Orthorhombic Sn8STe7 from first principles

This crystal was built from Pb8STe7 (Pmmm; itself made from Pb4SSe3 by substitution) by replacing Pb by Sn.

VASP relaxed the cell in PBEsol, with PBE PAW potentials (S, Sn_d, Te), a 500 eV cutoff, Gaussian smearing of 0.1 eV. A copy was also relaxed with the machine-learned potential PET-OMAD-S.

Computing times, on virtual CPUs of a shared server
Method | k-points | One run
PBEsol (VASP) | 7×3×2 | 3.2 min on 6 CPUs
r2SCAN (VASP) | 7×3×2 | 4.1 min on 12 CPUs
HSE06 (VASP) | 4×2×1 | 5.1 min on 4 CPUs
PET-OMAD-S | n/a | under 1 s on 1 CPU
One run is the wall time to compute the 16-atom cell from scratch, at fixed geometry with those k-points, plus any analysis of its bands, orbitals and charges, which differs between methods.

A machine-learned potential finds that this structure, once disturbed, distorts and gains at least 7 meV per atom. The formation energy's elemental references include the S8 molecule. A review of the runs doubts the band gap from HSE06 (VASP), as the step to a band edge, which was taken from another method's bands, may not hold here.

{"space_group": "Pmmm (No. 47)", "abc_angstrom": [4.387, 8.81, 12.463], "angles": [90, 90, 90], "sites": [["S", "1c", 0, 0, 0.5], ["Te", "4v", 0.5, 0.2501, 0.2503], ["Te", "1a", 0, 0, 0], ["Te", "1g", 0, 0.5, 0.5], ["Te", "1e", 0, 0.5, 0], ["Sn", "2q", 0, 0, 0.2632], ["Sn", "2o", 0.5, 0.2484, 0], ["Sn", "2p", 0.5, 0.231, 0.5], ["Sn", "2r", 0, 0.5, 0.2517]]}

Property | PBEsol | PET-OMAD-S
Formation energy (eV/atom) | −0.294 | −0.302
Volume per atom (Å³) | 30.11 | 30.06
Bulk modulus (GPa) | n/a | 50

It has no band gap in PBEsol.

At 0 K, PET-OMAD-S finds it unstable, with imaginary vibration at the zone centre (down to 57i cm⁻¹).